Relaxed structures: LiKBr2

In LiKBr2, every Li atom was replaced by Cu or Ag. Each began in the structure of LiKBr2, and the atoms and the lattice relaxed within its symmetry.

AgKBr2 (P4/mmm), unstable to distortion according to a learned potential, relaxed in PBE (GPAW):
{"group": "P4/mmm", "cell": {"a": 3.795, "c": 22.877}, "sites": [["Ag", "1b", 0, 0, 0.5], ["Ag", "2g", 0, 0, 0.3506], ["Br", "2h", 0.5, 0.5, 0.0898], ["Br", "2h", 0.5, 0.5, 0.2698], ["Br", "2h", 0.5, 0.5, 0.4234], ["K", "1a", 0, 0, 0], ["K", "2g", 0, 0, 0.1797]]}
